Relaxed structures: CaSi

The outermost plane of Ca on both faces of a (100) film of CaSi was replaced by Sr, Y or Ba. The film has 20 atoms in its cell. They relaxed, at the in-plane lattice that an earlier step gave it.

A (100) film of CaSi, about 11 Å thick, relaxed in PBEsol (Quantum ESPRESSO):
20
Lattice="10.6566 0 0 0 3.8638 0 0 0 21.9587" pbc="T T F"
Ca 6.917 0.966 6.479
Ca 3.74 2.898 6.479
Si 9.983 0.966 6.615
Si 0.674 2.898 6.615
Si 4.585 0.966 8.663
Si 6.072 2.898 8.663
Ca 1.517 0.966 8.782
Ca 9.14 2.898 8.782
Ca 6.794 0.966 10.979
Si 9.918 0.966 10.979
Si 0.739 2.898 10.979
Ca 3.862 2.898 10.979
Ca 1.517 0.966 13.177
Ca 9.14 2.898 13.177
Si 4.585 0.966 13.296
Si 6.072 2.898 13.296
Si 9.983 0.966 15.343
Si 0.674 2.898 15.343
Ca 6.917 0.966 15.48
Ca 3.74 2.898 15.48

A (100) film of CaSi, about 11 Å thick, with Sr for the outermost Ca, relaxed in PBEsol (Quantum ESPRESSO):
20
Lattice="10.6566 0 0 0 3.8638 0 0 0 22.0222" pbc="T T F"
Sr 6.95 0.966 6.281
Sr 3.707 2.898 6.281
Si 9.998 0.966 6.692
Si 0.659 2.898 6.692
Si 4.593 0.966 8.675
Si 6.064 2.898 8.675
Ca 1.527 0.966 8.833
Ca 9.13 2.898 8.833
Ca 6.783 0.966 11.011
Si 9.92 0.966 11.011
Si 0.737 2.898 11.011
Ca 3.873 2.898 11.011
Ca 1.527 0.966 13.19
Ca 9.13 2.898 13.19
Si 4.593 0.966 13.347
Si 6.064 2.898 13.347
Si 9.998 0.966 15.33
Si 0.659 2.898 15.33
Sr 6.95 0.966 15.741
Sr 3.707 2.898 15.741

A (100) film of CaSi, about 11 Å thick, with Y for the outermost Ca, relaxed in PBEsol (Quantum ESPRESSO):
20
Lattice="10.6566 0 0 0 3.8638 0 0 0 22.0222" pbc="T T F"
Si 9.952 0.966 6.614
Si 0.704 2.898 6.614
Y 6.848 0.966 6.674
Y 3.809 2.898 6.674
Si 4.55 0.966 8.72
Si 6.107 2.898 8.72
Ca 1.507 0.966 8.802
Ca 9.15 2.898 8.802
Ca 6.804 0.966 11.011
Si 9.933 0.966 11.011
Si 0.724 2.898 11.011
Ca 3.853 2.898 11.011
Ca 1.507 0.966 13.22
Ca 9.15 2.898 13.22
Si 4.55 0.966 13.302
Si 6.107 2.898 13.302
Y 6.848 0.966 15.348
Y 3.809 2.898 15.348
Si 9.952 0.966 15.408
Si 0.704 2.898 15.408

A (100) film of CaSi, about 11 Å thick, with Ba for the outermost Ca, relaxed in PBEsol (Quantum ESPRESSO):
20
Lattice="10.6566 0 0 0 3.8638 0 0 0 22.0222" pbc="T T F"
Ba 6.911 0.966 6.185
Ba 3.746 2.898 6.185
Si 10 0.966 6.678
Si 0.657 2.898 6.678
Si 4.594 0.966 8.705
Si 6.063 2.898 8.705
Ca 1.531 0.966 8.832
Ca 9.126 2.898 8.832
Ca 6.791 0.966 11.011
Si 9.928 0.966 11.011
Si 0.729 2.898 11.011
Ca 3.866 2.898 11.011
Ca 1.531 0.966 13.19
Ca 9.126 2.898 13.19
Si 4.594 0.966 13.317
Si 6.063 2.898 13.317
Si 10 0.966 15.344
Si 0.657 2.898 15.344
Ba 6.911 0.966 15.837
Ba 3.746 2.898 15.837
